Relaxed structures: AgCu2Sn

The amount of Zn in AgCu2Sn was varied, by putting it in place of one Sn atom (site 2 of 2) in cells of 32 and 16 atoms. In each cell the atoms and the lattice relaxed.

Zn substituting for Sn (site 2 of 2) in AgCu2Sn (Pmm2), 12.5% Zn, relaxed in PBEsol (VASP):
{"group": "Imm2", "cell": {"a": 8.88, "b": 11.162, "c": 9.768}, "sites": [["Ag", "4d", 0, 0.1219, 0.4307], ["Ag", "4d", 0, 0.1236, 0.9125], ["Ag", "4d", 0, 0.3731, 0.4262], ["Ag", "4d", 0, 0.3739, 0.9257], ["Cu", "4c", 0.2471, 0, 0.833], ["Cu", "4c", 0.2498, 0, 0.3424], ["Cu", "4d", 0, 0.2443, 0.6613], ["Cu", "4d", 0, 0.2475, 0.1556], ["Cu", "8e", 0.2453, 0.1189, 0.5866], ["Cu", "8e", 0.2478, 0.1261, 0.0792], ["Sn", "2a", 0, 0, 0.1674], ["Sn", "2b", 0, 0.5, 0.1727], ["Sn", "2b", 0, 0.5, 0.672], ["Sn", "8e", 0.2483, 0.2491, 0.3199], ["Zn", "2a", 0, 0, 0.6704]]}

Zn substituting for Sn (site 2 of 2) in AgCu2Sn (Pmm2), 25% Zn, relaxed in PBEsol (VASP):
{"group": "Fmm2", "cell": {"a": 8.896, "b": 11.156, "c": 9.583}, "sites": [["Ag", "8c", 0, 0.1225, 0.4295], ["Ag", "8c", 0, 0.1248, 0.9148], ["Cu", "8c", 0, 0.2488, 0.6598], ["Cu", "8d", 0.2472, 0, 0.8332], ["Cu", "16e", 0.2457, 0.1191, 0.5853], ["Sn", "4a", 0, 0, 0.1679], ["Sn", "8b", 0.25, 0.25, 0.323], ["Zn", "4a", 0, 0, 0.6702]]}
